Relaxed structures from a DFT study of In on Si's site in Si3N4 (P63/m); In relaxed off the site, like an interstitial beside a vacancy

They can include metastable forms, forms that only their symmetry keeps from distorting, and reference structures, such as a clean host or a free molecule. Many lattices were held, and may come from another functional.

A supercell with the defect (1 In, 48 N and 35 Si atoms, charge -3), relaxed in r2SCAN:
84
Lattice="3.8027 -6.5864 5.8111 -7.6053 0 5.8111 -3.8027 -6.5864 -5.8111" pbc="T T T"
N -2.804 -8.739 -2.187
N -6.291 -6.429 -2.159
N -2.388 -4.591 -2.209
N -1.149 -11.089 -0.827
Si -3.597 -9.254 -0.723
N -5.195 -8.551 -0.729
N -8.936 -6.779 -0.733
N -1.46 -6.783 -0.733
Si -6.165 -5.437 -0.743
Si -1.596 -5.071 -0.746
N -4.746 -4.462 -0.719
N -1.395 -1.986 -0.731
In -0.089 -12.418 0.729
N -7.61 -8.771 0.718
N -2.829 -8.725 0.721
N 0.012 -8.67 0.741
Si -6.021 -8.099 0.731
Si -1.339 -7.784 0.725
Si -8.995 -7.714 0.735
N -6.171 -6.373 0.731
N -2.394 -4.597 0.724
Si -3.98 -3.92 0.712
N -3.802 -2.203 0.731
Si -2.217 -1.484 0.72
Si -2.522 -11.996 2.217
Si -5.455 -11.648 2.197
N -3.888 -10.955 2.177
Si -3.6 -9.254 2.167
N -5.196 -8.55 2.184
N -8.924 -6.783 2.204
N -1.474 -6.783 2.18
Si -6.175 -5.438 2.191
Si 1.405 -5.441 2.178
Si -1.585 -5.077 2.178
Si -9.091 -5.022 2.166
N -4.773 -4.433 2.167
N 0.006 -4.398 2.188
Si 0.212 -2.683 2.176
Si -7.379 -2.646 2.191
N -1.396 -1.998 2.176
N -1.139 -11.091 2.294
N -7.498 -4.363 2.25
Si -0.224 -10.542 3.553
N -7.611 -8.798 3.641
N -2.797 -8.738 3.617
Si 1.557 -8.136 3.611
Si -8.975 -7.743 3.647
Si -1.38 -7.748 3.607
N -6.167 -6.389 3.642
N 1.283 -6.429 3.601
N -2.439 -4.613 3.628
Si -4.012 -3.914 3.623
N -3.816 -2.21 3.609
Si -2.231 -1.535 3.629
Si -5.173 -1.141 3.644
N -6.227 -11.202 3.67
Si -7.85 -10.526 3.724
N -0.025 -8.815 3.653
Si -6.023 -8.126 3.657
N -6.581 -2.149 3.657
N -3.696 -10.954 5.02
Si 1.277 -5.42 5.038
Si -5.291 -11.604 5.104
Si -3.576 -9.239 5.078
N -5.148 -8.543 5.084
N -1.448 -6.796 5.074
Si -6.207 -5.434 5.097
Si -1.639 -5.074 5.089
N -7.601 -4.398 5.088
N -4.822 -4.389 5.067
N -0.083 -4.368 5.07
Si -7.398 -2.679 5.095
N -5.936 -11.093 6.542
N -2.766 -8.754 6.541
Si -6.068 -8.14 6.542
Si -1.364 -7.732 6.535
N 1.15 -6.375 6.536
N -6.094 -6.35 6.533
N -2.477 -4.633 6.539
Si -4.046 -3.897 6.55
N -6.525 -2.27 6.542
N -5.144 -8.529 8.002
N -1.446 -6.79 7.996
N -4.807 -4.407 8.005

A supercell with the defect (1 In, 120 N and 89 Si atoms, charge -3), relaxed in r2SCAN:
210
Lattice="0 -13.1728 0 -11.408 -6.5864 0 0 0 -14.5277" pbc="T T T"
N -9.74 -17.674 -13.801
N -11.391 -15.264 -13.801
N -6.561 -15.348 -13.801
Si -9.867 -14.731 -13.801
Si -5.167 -14.318 -13.801
N -2.656 -12.952 -13.801
N -9.897 -12.932 -13.801
In -0.089 -12.412 -13.801
N -6.293 -11.22 -13.801
Si -7.856 -10.47 -13.801
N -10.327 -8.859 -13.801
N -7.613 -8.763 -13.801
N -2.828 -8.727 -13.801
Si -6.021 -8.098 -13.801
Si -1.333 -7.793 -13.801
Si -9.002 -7.705 -13.801
N -6.165 -6.37 -13.801
N -2.4 -4.603 -13.801
Si -3.976 -3.908 -13.801
N -3.795 -2.196 -13.801
Si -2.21 -1.468 -13.801
Si -9.096 -18.186 -12.363
Si -10.015 -12.022 -12.358
Si -11.2 -9.266 -12.357
Si -3.596 -9.255 -12.36
N -4.766 -4.434 -12.35
Si -7.378 -15.823 -12.344
N -8.943 -15.114 -12.339
N -5.253 -13.378 -12.338
Si -2.523 -11.993 -12.309
Si -5.45 -11.655 -12.35
N -8.635 -10.966 -12.327
N -3.893 -10.953 -12.329
N -5.196 -8.552 -12.345
N -8.925 -6.777 -12.326
N -1.461 -6.788 -12.337
Si -6.175 -5.43 -12.342
Si -1.589 -5.083 -12.346
N -7.501 -4.365 -12.271
N 0 -4.396 -12.333
N -1.393 -1.985 -12.343
N -1.141 -11.09 -12.231
Si -0.233 -10.532 -10.972
N -10.003 -17.775 -10.912
N -6.577 -15.337 -10.875
Si -9.829 -14.711 -10.918
Si -5.183 -14.322 -10.888
N -10.002 -12.971 -10.894
N -2.524 -13.008 -10.863
N -6.26 -11.215 -10.877
Si -7.829 -10.489 -10.884
N -7.604 -8.78 -10.863
N -0.007 -8.798 -10.871
N -10.392 -8.748 -10.898
N -2.805 -8.749 -10.891
Si -6.012 -8.109 -10.894
Si -1.379 -7.755 -10.914
Si -8.978 -7.73 -10.899
N -6.163 -6.385 -10.884
N -2.416 -4.606 -10.882
Si -4.001 -3.921 -10.893
N -3.818 -2.211 -10.887
Si -2.234 -1.526 -10.896
Si -9.205 -18.23 -9.459
Si -2.41 -12.019 -9.452
Si -11.201 -9.256 -9.451
Si -7.399 -15.846 -9.445
N -8.98 -15.139 -9.442
N -5.225 -13.376 -9.429
Si -10.032 -12.026 -9.449
Si -5.393 -11.652 -9.442
N -8.637 -10.993 -9.43
N -3.803 -10.977 -9.43
N -0.998 -11.022 -9.432
Si -3.591 -9.263 -9.448
N -5.183 -8.569 -9.435
N -9.013 -6.788 -9.436
N -1.408 -6.797 -9.441
Si -6.224 -5.43 -9.442
Si -1.587 -5.076 -9.444
N -7.602 -4.392 -9.421
N -4.815 -4.418 -9.437
N 0.001 -4.388 -9.433
N -1.378 -1.967 -9.441
N -10.023 -17.786 -7.987
N -6.587 -15.352 -7.986
Si -9.819 -14.699 -7.996
Si -5.189 -14.328 -7.99
N -10.002 -12.97 -7.988
N -2.398 -12.966 -7.983
N -6.234 -11.202 -7.986
Si -7.82 -10.499 -7.988
Si -0.208 -10.509 -8
N -10.395 -8.757 -7.99
N -7.61 -8.782 -7.98
N -2.788 -8.759 -7.988
N 0 -8.787 -7.979
Si -6.016 -8.11 -7.99
Si -8.99 -7.737 -7.992
Si -1.378 -7.747 -7.995
N -6.192 -6.385 -7.987
N -2.425 -4.619 -7.987
Si -4.009 -3.913 -7.991
N -3.804 -2.196 -7.986
Si -2.213 -1.511 -7.992
Si -9.194 -18.237 -6.537
Si -7.397 -15.849 -6.537
N -8.979 -15.14 -6.537
N -5.218 -13.379 -6.537
Si -10.03 -12.023 -6.537
Si -2.413 -12.015 -6.537
Si -5.393 -11.653 -6.537
N -8.628 -11 -6.537
N -3.802 -10.977 -6.538
N -1.011 -11 -6.537
Si -11.202 -9.26 -6.537
Si -3.591 -9.261 -6.537
N -5.179 -8.56 -6.537
N -9.015 -6.791 -6.537
N -1.409 -6.796 -6.537
Si -6.222 -5.433 -6.537
Si -1.591 -5.073 -6.537
N -7.599 -4.393 -6.537
N -4.816 -4.415 -6.537
N -0.001 -4.391 -6.538
N -1.378 -1.971 -6.537
N -10.023 -17.786 -5.087
N -6.587 -15.352 -5.089
Si -9.819 -14.699 -5.079
Si -5.189 -14.328 -5.085
N -10.002 -12.97 -5.086
N -2.398 -12.966 -5.091
N -6.234 -11.202 -5.089
Si -7.82 -10.499 -5.086
Si -0.208 -10.509 -5.074
N -10.395 -8.757 -5.085
N -7.61 -8.782 -5.094
N -2.788 -8.759 -5.086
N 0 -8.787 -5.095
Si -6.016 -8.11 -5.084
Si -8.99 -7.737 -5.083
Si -1.378 -7.747 -5.079
N -6.192 -6.385 -5.087
N -2.425 -4.619 -5.087
Si -4.009 -3.913 -5.083
N -3.804 -2.196 -5.088
Si -2.213 -1.511 -5.083
N -7.602 -4.392 -3.653
Si -9.205 -18.23 -3.615
Si -7.399 -15.846 -3.629
N -8.98 -15.139 -3.633
N -5.225 -13.376 -3.645
Si -10.032 -12.026 -3.625
Si -2.411 -12.02 -3.623
Si -5.393 -11.652 -3.633
N -8.637 -10.993 -3.644
N -3.803 -10.977 -3.645
N -0.998 -11.022 -3.642
Si -11.201 -9.256 -3.624
Si -3.591 -9.263 -3.626
N -5.183 -8.568 -3.64
N -9.013 -6.788 -3.638
N -1.408 -6.797 -3.633
Si -6.224 -5.43 -3.632
Si -1.587 -5.076 -3.631
N -4.816 -4.418 -3.637
N 0.001 -4.388 -3.643
N -1.378 -1.967 -3.633
N -10.003 -17.775 -2.162
N -6.577 -15.337 -2.2
Si -9.829 -14.711 -2.156
Si -5.184 -14.322 -2.186
N -10.002 -12.971 -2.18
N -2.524 -13.008 -2.211
N -6.26 -11.215 -2.198
Si -7.829 -10.489 -2.191
N -7.604 -8.78 -2.211
N -0.008 -8.798 -2.203
N -10.392 -8.748 -2.176
N -2.805 -8.749 -2.184
Si -6.012 -8.109 -2.181
Si -1.379 -7.755 -2.16
Si -8.978 -7.73 -2.176
N -6.163 -6.385 -2.191
N -2.416 -4.606 -2.193
Si -4.001 -3.921 -2.181
N -3.818 -2.211 -2.187
Si -2.234 -1.526 -2.178
Si -0.233 -10.533 -2.102
Si -2.523 -11.993 -0.766
N -1.141 -11.09 -0.843
N -7.501 -4.365 -0.803
Si -9.097 -18.186 -0.711
Si -7.378 -15.823 -0.73
N -8.943 -15.114 -0.736
N -5.253 -13.378 -0.737
Si -10.015 -12.022 -0.716
Si -5.45 -11.655 -0.725
N -8.635 -10.967 -0.748
N -3.893 -10.953 -0.745
Si -11.2 -9.266 -0.718
Si -3.597 -9.255 -0.715
N -5.196 -8.552 -0.73
N -8.926 -6.777 -0.748
N -1.461 -6.788 -0.738
Si -6.175 -5.43 -0.733
Si -1.589 -5.083 -0.729
N -4.766 -4.434 -0.724
N 0 -4.396 -0.742
N -1.393 -1.984 -0.731

A supercell with the defect (1 In, 48 N and 35 Si atoms, charge -3), relaxed in HSE06:
84
Lattice="3.7991 -6.5802 5.8041 -7.5982 0 5.8041 -3.7991 -6.5802 -5.8041" pbc="T T T"
N -2.801 -8.729 -2.184
N -6.29 -6.425 -2.156
N -2.387 -4.585 -2.206
N -1.151 -11.086 -0.829
Si -3.593 -9.245 -0.722
N -5.191 -8.543 -0.728
N -8.93 -6.77 -0.733
N -1.46 -6.773 -0.732
Si -6.162 -5.433 -0.742
Si -1.595 -5.062 -0.745
N -4.744 -4.459 -0.718
N -1.393 -1.984 -0.732
In -0.092 -12.399 0.727
N -7.607 -8.76 0.717
N -2.828 -8.714 0.72
N 0.011 -8.657 0.74
Si -6.018 -8.093 0.73
Si -1.339 -7.772 0.724
Si -8.99 -7.702 0.734
N -6.167 -6.368 0.73
N -2.394 -4.59 0.724
Si -3.979 -3.915 0.711
N -3.797 -2.2 0.729
Si -2.213 -1.483 0.719
Si -2.524 -11.989 2.215
Si -5.452 -11.633 2.193
N -3.885 -10.944 2.174
Si -3.597 -9.244 2.165
N -5.192 -8.542 2.181
N -8.918 -6.775 2.203
N -1.474 -6.773 2.178
Si -6.173 -5.434 2.188
Si 1.4 -5.436 2.176
Si -1.585 -5.068 2.176
Si -9.083 -5.015 2.165
N -7.493 -4.358 2.248
N -4.772 -4.429 2.164
N 0.004 -4.392 2.186
Si 0.213 -2.679 2.173
Si -7.371 -2.643 2.187
N -1.394 -1.995 2.174
N -1.14 -11.09 2.293
Si -0.227 -10.533 3.55
N -7.606 -8.79 3.636
N -0.027 -8.808 3.648
N -2.794 -8.727 3.612
Si 1.553 -8.131 3.605
Si -8.966 -7.734 3.644
Si -1.377 -7.738 3.602
N -6.164 -6.383 3.638
N 1.276 -6.426 3.595
N -2.439 -4.607 3.624
Si -4.012 -3.909 3.618
N -3.814 -2.208 3.604
Si -2.23 -1.536 3.625
Si -5.168 -1.137 3.639
N -6.223 -11.189 3.665
Si -7.847 -10.516 3.717
Si -6.019 -8.12 3.653
N -6.574 -2.146 3.652
N -3.694 -10.942 5.013
Si 1.271 -5.419 5.031
Si -5.287 -11.591 5.096
Si -3.571 -9.229 5.072
N -5.143 -8.534 5.078
N -1.447 -6.787 5.067
Si -6.205 -5.428 5.09
Si -1.64 -5.066 5.083
N -7.595 -4.391 5.081
N -4.82 -4.384 5.06
N -0.084 -4.363 5.064
Si -7.39 -2.674 5.088
N -5.934 -11.085 6.534
N -2.761 -8.744 6.532
Si -6.062 -8.131 6.534
Si -1.359 -7.722 6.527
N 1.144 -6.372 6.528
N -6.089 -6.343 6.525
N -2.478 -4.625 6.531
Si -4.047 -3.89 6.541
N -6.518 -2.268 6.534
N -5.139 -8.521 7.992
N -1.446 -6.781 7.986
N -4.806 -4.403 7.995

A supercell with the defect (1 In, 48 N and 35 Si atoms, charge -3), relaxed in PBEsol:
84
Lattice="3.8129 -6.6042 5.8211 -7.6259 0 5.8211 -3.8129 -6.6042 -5.8211" pbc="T T T"
N -2.802 -8.758 -2.19
N -6.319 -6.456 -2.164
N -2.402 -4.592 -2.212
N -1.156 -11.126 -0.815
Si -3.595 -9.28 -0.723
N -5.204 -8.582 -0.731
N -8.964 -6.782 -0.734
N -1.458 -6.791 -0.732
Si -6.191 -5.46 -0.746
Si -1.605 -5.073 -0.747
N -4.769 -4.477 -0.724
N -1.389 -1.994 -0.734
In -0.09 -12.468 0.731
N -7.636 -8.79 0.718
N -2.831 -8.739 0.722
N 0.007 -8.716 0.744
Si -6.036 -8.131 0.732
Si -1.335 -7.799 0.726
Si -9.017 -7.72 0.736
N -6.194 -6.4 0.731
N -2.407 -4.599 0.725
Si -4.003 -3.928 0.712
N -3.808 -2.208 0.733
Si -2.215 -1.494 0.721
Si -2.536 -12.038 2.218
Si -5.476 -11.665 2.199
N -3.899 -10.983 2.179
Si -3.599 -9.279 2.171
N -5.206 -8.581 2.188
N -8.948 -6.788 2.209
N -1.473 -6.791 2.181
Si -6.204 -5.462 2.194
Si 1.4 -5.464 2.183
Si -1.594 -5.079 2.182
Si -9.125 -5.022 2.169
N -4.799 -4.448 2.169
N 0.006 -4.408 2.192
Si -7.387 -2.653 2.192
Si 0.224 -2.691 2.181
N -1.391 -2.006 2.18
N -1.146 -11.127 2.285
N -7.523 -4.374 2.254
Si -0.237 -10.571 3.557
N -7.634 -8.823 3.646
N -2.794 -8.757 3.622
Si 1.564 -8.169 3.616
Si -1.374 -7.758 3.612
N 1.275 -6.457 3.608
N -6.191 -6.416 3.648
N -2.453 -4.615 3.633
Si -4.037 -3.922 3.628
N -3.829 -2.215 3.614
Si -2.235 -1.55 3.635
Si -5.18 -1.132 3.649
N -6.252 -11.219 3.676
Si -7.884 -10.554 3.733
N -0.026 -8.841 3.662
Si -6.038 -8.159 3.663
Si -8.992 -7.754 3.655
N -6.588 -2.153 3.662
N -3.709 -10.982 5.027
Si 1.274 -5.445 5.049
Si -5.315 -11.62 5.113
Si -3.574 -9.263 5.087
N -5.156 -8.571 5.094
N -1.452 -6.803 5.081
Si -6.235 -5.458 5.106
Si -1.65 -5.074 5.098
N -7.623 -4.407 5.097
N -4.849 -4.403 5.075
N -0.083 -4.379 5.079
Si -7.407 -2.686 5.102
Si -1.354 -7.74 6.546
N -6.117 -6.379 6.546
N 1.136 -6.403 6.548
N -2.495 -4.633 6.55
N -5.974 -11.101 6.553
N -2.759 -8.775 6.551
Si -6.085 -8.178 6.553
Si -4.075 -3.901 6.561
N -6.533 -2.273 6.553
N -5.151 -8.556 8.015
N -1.451 -6.795 8.01
N -4.832 -4.42 8.022
